Relaxed structures from a DFT study of interstitial O in InN (P63mc)

They can include metastable forms and reference structures, such as a clean host or a free molecule. Learned potentials proposed many of the starting structures, and made any amorphous part.

A periodic cell (In70N70O), relaxed in r2SCAN:
141
Lattice="10.6423 6.1444 -5.7219 3.5474 12.2887 5.7219 12.4161 -3.0722 5.7219" pbc="T T T"
N 11.098 8.482 -3.716
N 8.807 5.032 -3.581
N 12.421 5.132 -3.577
In 7.04 4.009 -2.878
In 10.637 4.131 -2.867
In 12.606 7.149 -2.86
In 8.473 6.941 -2.706
O 10.336 7.789 -2.626
N 1.8 1.027 -0.74
N 7.076 4.064 -0.711
N 10.638 4.104 -0.701
N 14.191 4.095 -0.725
N 17.738 4.092 -0.715
N 12.479 7.166 -0.701
N 15.993 7.171 -0.704
N 14.199 10.246 -0.715
N 10.656 10.266 -0.733
N 12.428 13.325 -0.705
N 8.73 7.088 -0.572
In 10.603 8.155 -0.2
In 3.567 2.049 -0.023
In 7.096 2.024 -0.015
In 10.65 2.05 -0.027
In 14.197 2.052 -0.031
In 5.321 5.12 -0.016
In 12.421 5.125 -0.022
In 15.96 5.123 -0.034
In 19.506 5.117 -0.024
In 14.221 8.206 -0.006
In 17.76 8.19 -0.003
In 8.874 11.258 -0.028
In 12.428 11.269 -0.02
In 15.964 11.268 -0.009
In 14.193 14.354 -0.001
In 8.845 5.051 0.051
In 7.024 8.207 0.052
N 10.638 8.189 2.044
N 5.334 -1.027 2.146
N 3.687 2.073 2.136
N 10.661 2.053 2.143
N 14.201 2.061 2.138
N 12.402 5.127 2.145
N 15.921 5.141 2.133
N 19.424 5.125 2.141
N 1.867 5.232 2.131
N 21.286 8.201 2.148
N 8.866 11.245 2.139
N 12.423 11.266 2.148
N 19.509 11.274 2.138
N 10.632 14.283 2.133
N 17.741 14.337 2.138
N 17.731 2.047 2.151
N 7.15 2.051 2.151
N 5.346 5.136 2.153
N 8.87 5.101 2.203
N 7.077 8.203 2.204
N 14.198 8.204 2.16
N 17.753 8.191 2.165
N 15.966 11.271 2.16
N 14.192 14.361 2.167
In 5.402 1.017 2.849
In 8.903 1.02 2.842
In 12.433 1.035 2.824
In 15.957 1.021 2.837
In 3.571 4.111 2.835
In 14.165 4.108 2.835
In 17.645 4.096 2.843
In 8.885 7.178 2.802
In 12.398 7.188 2.798
In 15.965 7.18 2.844
In 23.134 7.346 2.838
In 10.647 10.214 2.8
In 14.193 10.248 2.846
In 17.742 10.246 2.838
In 21.28 10.259 2.828
In 8.861 13.281 2.835
In 12.426 13.309 2.84
In 15.966 13.323 2.837
In 19.513 13.318 2.831
In 17.745 16.38 2.827
In 7.092 4.089 2.865
In 10.651 4.091 2.857
In 5.311 7.171 2.866
In 19.526 7.163 2.858
In 7.092 10.25 2.856
N 10.647 -2.05 5.023
N 8.887 1.018 5.016
N 12.438 1.044 4.989
N 15.969 1.024 5.004
N 7.093 4.091 5.031
N 10.647 4.093 5.023
N 14.183 4.114 4.999
N 17.702 4.095 5.01
N 5.315 7.171 5.031
N 8.874 7.172 4.985
N 12.414 7.177 4.982
N 15.965 7.178 5.011
N 19.51 7.16 5.021
N 7.094 10.245 5.023
N 10.648 10.235 4.982
N 14.194 10.245 5.015
N 17.742 10.247 5.008
N 21.284 10.236 4.997
N 3.548 10.255 5.016
N 8.876 13.297 5.001
N 12.426 13.309 5.009
N 15.971 13.315 5.008
N 19.516 13.314 5.001
N 23.053 13.309 5.004
In 12.432 -1.017 5.64
In 10.66 2.044 5.7
In 14.208 2.07 5.693
In 8.87 5.129 5.687
In 12.413 5.136 5.692
In 15.945 5.135 5.708
In 7.101 8.191 5.686
In 10.642 8.193 5.686
In 14.184 8.196 5.691
In 17.739 8.201 5.697
In 5.324 11.28 5.697
In 8.878 11.255 5.695
In 12.414 11.261 5.693
In 15.967 11.269 5.698
In 19.518 11.268 5.69
In 23.057 11.257 5.688
In 21.284 14.336 5.701
In 24.822 14.329 5.701
N 12.418 5.135 7.865
N 15.992 5.167 7.874
N 10.643 8.195 7.857
N 14.188 8.199 7.868
N 17.747 8.206 7.865
N 12.421 11.263 7.87
N 15.969 11.27 7.872
N 19.527 11.269 7.858
In 17.754 10.25 8.542
In 14.221 4.17 8.57
In 12.412 7.179 8.557
In 15.974 7.201 8.565
In 10.649 10.234 8.559
In 14.195 10.244 8.557

A periodic cell (In70N70O, charge +2, atomic moments summing to 1.5 μB), relaxed in r2SCAN:
141
Lattice="10.6423 6.1444 -5.7219 3.5474 12.2887 5.7219 12.4161 -3.0722 5.7219" pbc="T T T"
N 12.41 5.122 -3.553
N 10.643 8.204 -3.585
N 8.873 5.12 -3.543
In 7.084 4.089 -2.896
In 8.87 7.182 -2.895
In 12.421 7.182 -2.895
In 10.644 4.097 -2.85
N 1.804 1.001 -0.721
N 7.072 4.088 -0.727
N 14.213 4.093 -0.726
N 17.711 4.067 -0.723
N 8.873 7.194 -0.727
N 12.423 7.194 -0.727
N 15.97 7.171 -0.712
N 10.636 10.241 -0.703
N 14.173 10.235 -0.726
N 12.424 13.308 -0.681
N 10.644 4.094 -0.637
In 10.642 1.973 -0.123
In 8.816 5.151 -0.094
In 12.467 5.153 -0.089
In 3.557 2.05 -0.026
In 7.094 2.049 -0.028
In 14.19 2.058 -0.014
In 19.473 5.045 -0.025
In 5.311 5.117 -0.022
In 15.969 5.125 -0.018
In 7.105 8.2 -0.01
In 10.646 8.194 -0.021
In 14.199 8.198 -0.023
In 17.735 8.186 -0.01
In 8.868 11.274 -0.018
In 12.409 11.256 -0.013
In 15.913 11.264 -0.03
In 14.191 14.343 0.004
N 5.324 -1.017 2.142
N 3.553 2.05 2.142
N 10.642 1.975 2.058
N 7.099 2.051 2.147
N 8.84 5.14 2.109
N 12.447 5.143 2.113
N 19.508 5.128 2.141
N 10.645 8.191 2.149
N 14.194 8.197 2.148
N 8.869 11.268 2.147
N 12.413 11.255 2.148
N 15.967 11.258 2.135
N 10.633 14.336 2.134
N 17.746 14.343 2.138
N 14.185 2.055 2.157
N 17.73 2.053 2.163
N 1.77 5.126 2.155
N 5.322 5.124 2.151
N 15.966 5.12 2.153
N 7.097 8.195 2.157
N 17.737 8.191 2.153
N 21.282 8.188 2.153
N 19.475 11.288 2.218
N 14.192 14.34 2.177
In 10.644 4.07 2.316
In 5.322 1.026 2.838
In 8.861 1.011 2.809
In 12.422 1.015 2.816
In 15.959 1.021 2.842
In 3.551 4.092 2.829
In 7.092 4.093 2.824
In 14.195 4.097 2.835
In 17.739 4.096 2.846
In 5.326 7.17 2.845
In 8.873 7.177 2.825
In 12.419 7.183 2.827
In 15.958 7.165 2.841
In 7.097 10.248 2.836
In 10.638 10.242 2.84
In 14.188 10.247 2.835
In 21.284 10.252 2.813
In 8.868 13.314 2.84
In 12.399 13.306 2.813
In 15.979 13.306 2.819
In 17.746 16.392 2.829
In 19.488 7.162 2.87
In 23.078 7.164 2.867
In 17.703 10.218 2.882
In 19.51 13.355 2.89
O 10.661 3.568 4.552
N 10.645 -2.058 5.019
N 8.823 0.962 4.984
N 12.459 0.968 4.989
N 15.952 1.028 5.012
N 7.076 4.088 5
N 14.215 4.095 5.01
N 17.761 4.091 5.012
N 5.322 7.171 5.018
N 8.855 7.226 4.996
N 12.44 7.234 5.001
N 15.962 7.165 5.012
N 19.512 7.171 5.022
N 3.55 10.237 5.022
N 10.637 10.238 5.008
N 17.737 10.228 5.033
N 21.285 10.238 4.978
N 7.097 10.269 5.004
N 14.2 10.273 5.002
N 8.874 13.319 5.006
N 12.389 13.293 4.98
N 15.999 13.299 4.983
N 19.506 13.308 5.039
N 23.06 13.32 5.045
N 10.646 4.497 5.451
In 12.456 -1.093 5.693
In 14.189 2.045 5.715
In 16.019 5.122 5.709
In 10.642 8.21 5.719
In 17.738 8.184 5.717
In 7.063 8.252 5.696
In 14.236 8.257 5.709
In 5.321 11.26 5.714
In 8.873 11.279 5.697
In 12.408 11.259 5.694
In 15.978 11.272 5.711
In 19.516 11.255 5.701
In 23.052 11.26 5.693
In 21.274 14.326 5.725
In 24.842 14.327 5.728
In 10.638 1.623 5.802
In 8.563 5.32 5.843
In 12.726 5.328 5.851
N 12.453 5.147 7.947
N 15.966 5.12 7.875
N 10.643 8.188 7.88
N 14.194 8.193 7.874
N 17.733 8.183 7.877
N 12.417 11.251 7.866
N 15.969 11.255 7.877
N 19.512 11.265 7.868
In 14.228 4.078 8.611
In 12.42 7.217 8.616
In 15.964 7.167 8.576
In 10.636 10.246 8.554
In 14.193 10.243 8.568
In 17.747 10.231 8.554

A periodic cell (In70N70O, charge +1, atomic moments summing to 0.7 μB), relaxed in r2SCAN:
141
Lattice="10.6423 6.1444 -5.7219 3.5474 12.2887 5.7219 12.4161 -3.0722 5.7219" pbc="T T T"
N 8.877 5.129 -3.585
N 12.418 5.125 -3.573
N 10.639 8.198 -3.576
In 7.101 4.114 -2.907
In 10.642 4.1 -2.884
In 8.866 7.172 -2.89
In 12.408 7.167 -2.885
O 16.453 7.537 -1.204
N 1.758 1.016 -0.726
N 14.142 4.038 -0.715
N 7.1 4.133 -0.744
N 10.637 4.096 -0.715
N 17.749 4.084 -0.712
N 8.831 7.171 -0.724
N 12.329 7.16 -0.718
N 10.634 10.248 -0.703
N 14.182 10.251 -0.707
N 12.415 13.329 -0.712
N 15.571 6.95 -0.345
In 3.508 2.07 -0.077
In 7.153 2.086 -0.121
In 14.161 1.994 -0.02
In 10.652 2.051 -0.025
In 5.327 5.119 -0.013
In 8.873 5.132 -0.024
In 12.403 5.117 -0.011
In 19.512 5.125 -0.012
In 7.077 8.196 -0.01
In 10.573 8.2 -0.019
In 18.044 8.375 0.041
In 8.861 11.273 -0.006
In 12.4 11.295 -0.028
In 15.965 11.263 -0.014
In 14.193 14.345 -0.029
In 15.94 4.864 0.087
In 13.939 8.297 0.099
N 7.176 2.099 2.046
N 5.317 -1.044 2.12
N 14.187 2.046 2.147
N 3.522 2.058 2.113
N 10.66 2.054 2.145
N 17.738 2.056 2.137
N 8.879 5.138 2.145
N 10.634 8.197 2.148
N 17.733 8.195 2.139
N 12.419 11.267 2.139
N 14.199 14.346 2.138
N 17.738 14.338 2.148
N 1.777 5.117 2.169
N 5.32 5.114 2.157
N 12.416 5.125 2.158
N 15.952 5.076 2.221
N 19.5 5.125 2.152
N 7.086 8.192 2.155
N 14.139 8.213 2.232
N 21.281 8.194 2.155
N 8.865 11.268 2.167
N 15.96 11.259 2.152
N 19.509 11.266 2.157
N 10.64 14.34 2.163
In 5.366 1.055 2.411
In 8.885 1.032 2.822
In 12.421 1.018 2.844
In 15.966 1.035 2.829
In 3.553 4.09 2.846
In 7.107 4.112 2.824
In 10.638 4.097 2.841
In 5.312 7.169 2.839
In 8.861 7.181 2.845
In 15.94 7.159 2.802
In 23.058 7.168 2.849
In 7.082 10.24 2.829
In 10.649 10.243 2.83
In 12.431 13.316 2.814
In 15.962 13.315 2.831
In 17.729 16.385 2.838
In 14.158 4.076 2.884
In 17.751 4.084 2.878
In 12.376 7.156 2.888
In 19.518 7.161 2.862
In 21.28 10.24 2.856
In 14.183 10.268 2.88
In 17.732 10.257 2.862
In 8.867 13.315 2.856
In 19.508 13.317 2.85
N 10.632 -2.045 5.006
N 8.955 1.023 4.996
N 12.458 1.015 5.01
N 15.973 1.042 4.997
N 10.646 4.1 5.014
N 14.179 4.093 5.042
N 17.729 4.094 5.035
N 7.142 4.183 4.997
N 5.317 7.16 5.009
N 8.88 7.216 5.011
N 12.405 7.164 5.045
N 15.961 7.169 4.978
N 19.508 7.172 5.021
N 3.55 10.244 5.004
N 7.078 10.235 4.998
N 10.659 10.246 5
N 14.183 10.241 5.036
N 17.737 10.24 5.021
N 21.283 10.242 5.022
N 12.447 13.305 4.978
N 15.947 13.286 4.997
N 19.511 13.308 5.02
N 23.072 13.305 5.009
N 8.874 13.319 5.056
In 8.865 11.226 5.648
In 12.409 -1.03 5.698
In 14.21 2.05 5.723
In 10.723 2.056 5.709
In 12.414 5.122 5.726
In 15.957 5.13 5.696
In 8.916 5.193 5.711
In 7.083 8.193 5.7
In 10.651 8.215 5.724
In 14.192 8.187 5.694
In 17.725 8.188 5.695
In 5.317 11.265 5.699
In 12.416 11.277 5.707
In 15.957 11.254 5.711
In 19.512 11.259 5.715
In 23.056 11.265 5.709
In 21.303 14.309 5.694
In 24.839 14.34 5.692
N 12.408 5.117 7.889
N 15.959 5.123 7.868
N 10.64 8.2 7.891
N 14.187 8.192 7.867
N 17.729 8.191 7.86
N 12.409 11.273 7.877
N 15.957 11.264 7.876
N 19.51 11.265 7.889
In 17.728 10.234 8.549
In 14.189 4.101 8.562
In 12.418 7.168 8.562
In 15.959 7.169 8.558
In 14.184 10.238 8.558
In 10.642 10.25 8.564

A periodic cell (In36N36O), relaxed in r2SCAN:
73
Lattice="10.6423 0 0 5.3212 9.2165 0 0 0 11.4437" pbc="T T T"
In 10.697 2.003 0.001
In 14.27 8.149 0.021
O 6.335 8.113 1.426
N 10.637 8.176 2.15
N 3.57 2.032 2.152
N 7.11 2.022 2.161
N 10.665 2.025 2.172
N 5.329 5.098 2.159
N 8.876 5.091 2.152
N 12.414 5.091 2.159
N 14.145 8.149 2.191
N 7.127 8.224 2.695
In 5.335 1.001 2.849
In 8.885 0.988 2.836
In 3.551 4.074 2.829
In 7.101 4.069 2.841
In 10.647 4.07 2.849
In 12.383 7.136 2.849
In 8.928 7.11 2.884
In 1.802 1.113 2.961
In 5.196 7.075 2.983
N 5.344 1.011 5.018
N 8.882 1.014 5.004
N 3.549 4.083 4.996
N 7.113 4.074 5.008
N 10.653 4.088 5.018
N 12.405 7.14 5.014
N 1.792 1.058 5.131
N 5.287 7.131 5.146
N 8.895 7.148 5.061
In 7.119 2.032 5.716
In 3.594 2.058 5.728
In 10.626 2.053 5.726
In 5.33 5.054 5.715
In 8.879 5.095 5.712
In 12.429 5.102 5.719
In 7.1 8.183 5.675
In 10.661 8.186 5.72
In 14.146 8.199 5.713
N 3.595 2.047 7.884
N 7.121 2.022 7.888
N 10.628 2.039 7.885
N 5.335 5.044 7.861
N 8.883 5.073 7.877
N 12.434 5.097 7.892
N 7.11 8.17 7.891
N 10.674 8.18 7.883
N 14.155 8.197 7.86
In 5.279 7.117 8.41
In 1.793 1.047 8.474
In 8.913 7.125 8.498
In 5.347 1.006 8.58
In 8.882 0.996 8.607
In 3.563 4.077 8.607
In 7.108 4.066 8.584
In 10.659 4.072 8.589
In 12.431 7.145 8.6
N 5.274 7.103 10.549
N 1.82 1.056 10.647
N 5.355 1.006 10.747
N 8.934 7.125 10.689
N 8.908 0.99 10.776
N 3.578 4.081 10.771
N 7.117 4.078 10.753
N 10.669 4.062 10.755
N 12.453 7.155 10.765
In 7.098 8.16 10.955
In 3.577 2.026 11.426
In 7.129 2.026 11.441
In 5.354 5.144 11.426
In 8.896 5.094 11.428
In 12.438 5.103 11.436
In 10.675 8.177 11.428

A periodic cell (In36N36O, charge +2, atomic moments summing to 1.5 μB), relaxed in r2SCAN:
73
Lattice="10.6423 0 0 5.3212 9.2165 0 0 0 11.4437" pbc="T T T"
In 3.54 2.043 0.01
In 14.173 8.186 0.019
N 9.197 4.822 1.814
N 3.542 2.035 2.186
N 7.094 2.042 2.17
N 10.628 1.992 2.152
N 5.267 5.131 2.167
N 12.416 5.121 2.154
N 7.041 8.211 2.166
N 10.635 8.173 2.166
N 14.161 8.182 2.186
O 8.38 5.398 2.633
In 1.764 1.026 2.869
In 5.322 1.008 2.859
In 8.851 1 2.882
In 3.521 4.086 2.862
In 5.287 7.17 2.885
In 12.404 7.157 2.884
In 10.894 3.918 2.966
In 8.832 7.552 3.045
In 6.735 3.919 3.054
N 1.761 1.03 5.032
N 5.31 1.023 5.026
N 8.849 1.02 5.04
N 3.53 4.096 5.026
N 5.306 7.169 5.045
N 12.396 7.171 5.04
N 7.045 4.077 5.136
N 10.622 4.094 5.059
N 8.851 7.211 5.131
In 3.538 2.05 5.732
In 10.619 2.019 5.746
In 8.84 5.132 5.727
In 12.419 5.138 5.742
In 14.172 8.19 5.741
In 7.083 2.004 5.785
In 5.262 5.148 5.786
In 7.036 8.22 5.786
In 10.665 8.216 5.786
N 3.536 2.041 7.898
N 7.078 2.018 7.932
N 10.625 2.011 7.894
N 5.284 5.128 7.932
N 8.852 5.113 7.913
N 12.419 5.122 7.891
N 7.056 8.197 7.933
N 10.64 8.198 7.934
N 14.17 8.183 7.903
In 7.049 4.074 8.532
In 10.661 4.064 8.498
In 8.848 7.193 8.537
In 1.767 1.027 8.604
In 5.296 1.024 8.625
In 8.854 1.002 8.607
In 3.526 4.08 8.607
In 5.288 7.171 8.621
In 12.408 7.16 8.604
N 7.069 4.083 10.724
N 10.691 4.052 10.671
N 8.858 7.187 10.732
N 1.776 1.014 10.768
N 5.316 1.02 10.792
N 8.858 1.015 10.774
N 3.548 4.085 10.772
N 5.307 7.166 10.786
N 12.405 7.159 10.771
In 8.893 5.099 11.033
In 7.094 2.049 11.436
In 10.638 2.03 11.418
In 5.313 5.12 11.438
In 12.414 5.112 11.421
In 7.079 8.187 11.436
In 10.637 8.183 11.433

A periodic cell (In36N36O, charge +1, atomic moments summing to 0.7 μB), relaxed in r2SCAN:
73
Lattice="10.6423 0 0 5.3212 9.2165 0 0 0 11.4437" pbc="T T T"
In 8.873 5.135 0.019
In 14.19 8.218 0.009
N 3.539 2.011 2.079
N 5.325 5.13 2.122
N 12.392 5.139 2.099
N 7.09 2.043 2.166
N 10.637 2.043 2.165
N 8.864 5.115 2.185
N 7.099 8.181 2.158
N 10.63 8.187 2.16
N 14.185 8.2 2.175
In 3.533 4.086 2.601
In 1.772 1.016 2.819
In 5.309 1.023 2.818
In 7.079 4.091 2.827
In 10.654 4.093 2.823
In 5.319 7.17 2.825
In 12.409 7.172 2.822
In 8.863 1.029 2.865
In 8.865 7.164 2.856
N 3.431 3.653 4.734
N 1.73 0.969 4.986
N 5.349 0.997 4.989
N 8.867 1.031 5.031
N 7.098 4.081 5.004
N 10.663 4.08 5.002
N 8.874 7.147 5.03
N 5.33 7.21 4.995
N 12.412 7.207 4.993
In 7.09 2.038 5.718
In 10.649 2.034 5.713
O 3.594 4.629 5.673
In 8.883 5.093 5.701
In 7.105 8.19 5.709
In 10.639 8.199 5.705
In 14.194 8.197 5.713
In 3.53 1.775 5.767
In 5.625 5.321 5.868
In 12.159 5.304 5.856
N 3.545 2.047 7.883
N 7.092 2.054 7.88
N 10.64 2.052 7.875
N 8.868 5.114 7.867
N 7.1 8.2 7.876
N 10.633 8.203 7.871
N 14.189 8.19 7.878
N 5.383 5.16 7.971
N 12.361 5.154 7.963
In 3.552 4.126 8.485
In 1.757 1.027 8.582
In 5.33 1.027 8.581
In 8.866 1.025 8.568
In 7.129 4.078 8.627
In 10.609 4.078 8.617
In 5.324 7.22 8.627
In 8.867 7.163 8.568
In 12.408 7.218 8.614
N 1.763 1.023 10.735
N 5.335 1.023 10.735
N 8.871 1.033 10.734
N 3.551 4.109 10.682
N 8.872 7.166 10.734
N 7.113 4.093 10.777
N 10.629 4.093 10.768
N 5.322 7.197 10.777
N 12.418 7.201 10.763
In 7.103 2.044 11.442
In 10.639 2.045 11.441
In 3.549 2.051 11.357
In 5.327 5.132 11.381
In 12.414 5.136 11.365
In 7.113 8.2 11.44
In 10.631 8.2 11.439

A periodic cell (In36N36O, charge +1, atomic moments summing to 0.8 μB), relaxed in r2SCAN:
73
Lattice="10.6423 0 0 5.3212 9.2165 0 0 0 11.4437" pbc="T T T"
In 7.073 2.043 0.002
In 12.4 5.115 -0.001
N 8.833 5.072 2.024
N 10.67 8.233 2
N 3.522 2.046 2.143
N 5.297 5.117 2.15
N 7.005 8.23 2.077
N 7.064 2.051 2.17
N 10.607 2.063 2.155
N 12.378 5.122 2.168
In 8.83 7.192 2.239
N 14.151 8.185 2.153
In 1.74 1.04 2.816
In 5.288 1.006 2.812
In 8.843 1.019 2.829
In 3.519 4.096 2.83
In 7.082 4.111 2.821
In 10.585 4.123 2.841
In 5.283 7.163 2.82
In 12.354 7.177 2.83
O 9.441 6.888 4.258
N 1.769 1.023 4.984
N 5.295 0.993 4.995
N 8.856 1.012 4.996
N 3.543 4.087 4.995
N 7.1 4.105 5.003
N 10.632 4.066 5.017
N 5.319 7.152 4.99
N 12.426 7.161 5.006
N 8.853 7.103 5.473
In 3.533 2.048 5.69
In 7.082 2.037 5.66
In 10.632 2.02 5.687
In 5.309 5.11 5.692
In 12.409 5.105 5.679
In 6.993 8.248 5.735
In 14.2 8.187 5.684
In 10.812 8.264 5.835
In 8.879 4.905 5.878
N 7.077 2.027 7.826
N 12.399 5.101 7.842
N 14.175 8.186 7.848
N 3.522 2.044 7.851
N 10.618 2.022 7.852
N 5.295 5.106 7.853
N 7.073 8.181 7.896
N 8.846 5.064 8.009
N 10.64 8.186 7.963
In 1.753 1.027 8.553
In 8.842 1.012 8.557
In 5.297 1.058 8.557
In 7.025 4.048 8.577
In 10.67 4.049 8.577
In 3.523 4.087 8.56
In 5.287 7.146 8.552
In 8.841 7.149 8.579
In 12.442 7.125 8.563
N 8.842 1.022 10.729
N 1.749 1.055 10.712
N 5.301 1.068 10.703
N 3.523 4.098 10.727
N 7.038 4.07 10.724
N 10.658 4.075 10.723
N 12.43 7.14 10.708
N 5.276 7.153 10.711
N 8.842 7.173 10.787
In 8.848 5.05 11.299
In 7.013 8.229 11.329
In 10.685 8.229 11.283
In 10.614 2.045 11.434
In 3.525 2.057 11.419
In 5.292 5.116 11.425
In 14.166 8.192 11.43

A periodic cell (In36N36O, charge +2, net moment 2 μB), relaxed in HSE06:
73
Lattice="10.6423 0 0 5.3212 9.2165 0 0 0 11.4437" pbc="T T T"
N 10.631 1.963 2.044
N 8.832 5.114 2.087
N 12.425 5.113 2.087
N 7.08 8.161 2.148
N 14.177 8.162 2.149
N 3.534 2.026 2.153
N 7.084 2.027 2.152
N 5.307 5.096 2.161
N 10.629 8.175 2.157
In 10.629 4.05 2.285
In 1.763 0.996 2.796
In 5.309 1.007 2.839
In 8.854 0.997 2.796
In 3.528 4.072 2.81
In 7.087 4.072 2.808
In 5.307 7.144 2.831
In 8.859 7.148 2.806
In 12.397 7.147 2.808
O 10.636 3.575 4.559
N 1.793 0.99 4.976
N 5.314 1.019 5.006
N 8.837 0.992 4.977
N 3.533 4.075 4.991
N 7.091 4.075 4.989
N 5.313 7.148 5.006
N 8.863 7.184 4.983
N 12.404 7.181 4.985
N 10.631 4.483 5.404
In 3.546 2.03 5.704
In 7.082 2.031 5.704
In 5.313 5.093 5.678
In 7.091 8.175 5.681
In 10.634 8.198 5.704
In 14.175 8.176 5.678
In 10.636 1.632 5.827
In 8.548 5.309 5.866
In 12.717 5.306 5.87
N 5.307 5.103 7.843
N 7.077 8.177 7.845
N 14.18 8.177 7.843
N 3.538 2.032 7.86
N 7.08 2.034 7.859
N 10.631 2.027 7.895
N 8.824 5.126 7.949
N 10.629 8.179 7.862
N 12.434 5.124 7.952
In 1.796 0.994 8.574
In 5.309 1.009 8.561
In 8.82 0.994 8.573
In 3.574 4.055 8.594
In 7.042 4.057 8.593
In 10.628 4.093 8.553
In 5.306 7.149 8.552
In 8.855 7.205 8.597
In 12.401 7.205 8.597
N 1.794 0.992 10.716
N 5.315 1.011 10.725
N 8.837 0.993 10.715
N 3.565 4.068 10.738
N 7.064 4.07 10.738
N 5.314 7.15 10.719
N 8.862 7.184 10.739
N 12.408 7.183 10.74
N 10.635 4.08 10.751
In 10.637 1.971 11.314
In 8.817 5.134 11.335
In 12.454 5.132 11.336
In 3.55 2.026 11.429
In 7.079 2.027 11.428
In 5.314 5.115 11.438
In 7.077 8.173 11.427
In 10.636 8.195 11.436
In 14.193 8.174 11.428

A periodic cell (In36N36O, charge +1, net moment 1 μB), relaxed in HSE06:
73
Lattice="10.6423 0 0 5.3212 9.2165 0 0 0 11.4437" pbc="T T T"
In 12.413 5.138 0.01
In 7.087 8.207 0.004
N 7.166 2.106 2.04
N 3.527 2.072 2.109
N 10.646 8.187 2.115
N 10.65 2.068 2.161
N 5.321 5.131 2.167
N 8.876 5.144 2.159
N 12.42 5.134 2.175
N 7.093 8.206 2.17
N 14.19 8.21 2.162
In 5.361 1.063 2.396
In 1.776 1.037 2.837
In 8.87 1.044 2.822
In 3.553 4.101 2.844
In 7.101 4.114 2.827
In 10.642 4.114 2.846
In 8.868 7.19 2.839
In 12.419 7.187 2.837
In 5.319 7.181 2.852
O 5.802 1.445 4.494
N 1.74 1.03 5.007
N 8.908 1.033 4.997
N 3.549 4.115 5.019
N 10.651 4.121 5.018
N 7.121 4.171 5
N 5.318 7.182 5.018
N 8.852 7.181 5.01
N 12.428 7.188 5.011
N 4.964 0.854 5.375
In 10.654 2.074 5.7
In 5.323 5.141 5.708
In 12.424 5.145 5.705
In 8.888 5.162 5.705
In 7.085 8.207 5.712
In 14.2 8.21 5.71
In 3.329 2.171 5.843
In 7.37 2.233 5.785
In 10.642 7.995 5.82
N 7.08 2.061 7.883
N 10.625 2.067 7.866
N 5.306 5.136 7.87
N 8.863 5.13 7.869
N 12.404 5.135 7.87
N 7.082 8.204 7.877
N 14.18 8.199 7.871
N 3.497 2.081 7.977
N 10.631 8.171 7.958
In 1.723 1.02 8.602
In 5.292 1.03 8.563
In 8.876 1.019 8.566
In 3.534 4.146 8.6
In 7.079 4.139 8.567
In 10.634 4.111 8.574
In 5.311 7.18 8.574
In 8.83 7.164 8.596
In 12.431 7.165 8.597
N 8.896 1.03 10.714
N 7.098 4.149 10.715
N 10.646 4.117 10.741
N 5.322 7.186 10.741
N 8.851 7.181 10.75
N 1.753 1.03 10.754
N 5.327 1.048 10.761
N 3.548 4.141 10.754
N 12.437 7.176 10.751
In 7.146 2.099 11.327
In 3.513 2.088 11.365
In 10.641 2.075 11.441
In 5.325 5.147 11.442
In 8.875 5.139 11.439
In 10.645 8.175 11.367
In 14.199 8.212 11.437

A periodic cell (In36N36O), relaxed in HSE06:
73
Lattice="10.6423 0 0 5.3212 9.2165 0 0 0 11.4437" pbc="T T T"
In 5.337 5.136 0.002
N 11.086 2.329 1.999
N 3.632 2.091 2.115
N 7.06 2.069 2.128
N 8.876 5.13 2.133
N 12.485 5.17 2.109
N 14.162 8.145 2.126
N 7.103 8.216 2.131
N 5.355 5.154 2.168
N 10.64 8.197 2.16
In 5.305 1.034 2.843
In 3.575 4.12 2.831
In 10.698 4.246 2.836
In 12.401 7.145 2.845
In 5.323 7.21 2.846
In 8.857 7.171 2.834
In 1.939 1.007 2.859
In 7.112 4.103 2.85
In 8.495 0.813 3.017
O 10.338 1.65 3.095
N 1.828 1.018 5.017
N 5.312 1.026 5.011
N 3.558 4.106 5.003
N 7.099 4.09 5.018
N 10.645 4.113 4.988
N 12.405 7.149 5.014
N 5.318 7.185 5.015
N 8.865 7.164 5
N 8.738 0.947 5.149
In 10.602 2.008 5.523
In 3.557 2.067 5.718
In 5.331 5.134 5.693
In 8.874 5.12 5.7
In 12.418 5.103 5.707
In 7.102 8.195 5.706
In 10.638 8.193 5.692
In 7.041 2.067 5.777
In 14.171 8.132 5.775
N 10.63 2.037 7.772
N 3.554 2.057 7.878
N 7.074 2.056 7.931
N 5.325 5.125 7.864
N 8.864 5.12 7.866
N 12.418 5.114 7.87
N 7.093 8.183 7.87
N 10.635 8.191 7.861
N 14.183 8.166 7.927
In 1.758 1.033 8.505
In 8.877 1.026 8.527
In 10.639 4.069 8.511
In 5.305 1.012 8.579
In 3.555 4.104 8.561
In 7.091 4.109 8.577
In 5.328 7.162 8.581
In 8.868 7.166 8.559
In 12.392 7.157 8.57
N 1.796 1.033 10.676
N 5.329 1.021 10.739
N 8.884 1.034 10.722
N 3.571 4.115 10.727
N 7.103 4.108 10.744
N 10.657 4.11 10.684
N 5.331 7.178 10.747
N 8.876 7.175 10.729
N 12.41 7.181 10.729
In 3.555 2.063 11.397
In 7.103 2.053 11.401
In 10.661 2.057 11.35
In 8.888 5.124 11.403
In 12.429 5.129 11.393
In 7.106 8.216 11.401
In 10.644 8.197 11.431
In 14.187 8.2 11.403
